Relaxed structures: SnSiC2

In SnSiC2, every Sn atom was replaced by Ge or Pb. Each began in the structure of SnSiC2, and the atoms and the lattice relaxed within its symmetry.

GeSiC2 (R3m), held on the lattice of SnSiC2, relaxed in PBEsol (GPAW):
{"group": "R3m", "cell": {"a": 3.323, "c": 16.375}, "sites": [["C", "3a", 0, 0, 0.3714], ["C", "3a", 0, 0, 0.8787], ["Ge", "3a", 0, 0, 0.5007], ["Si", "3a", 0, 0, 0.9992]]}
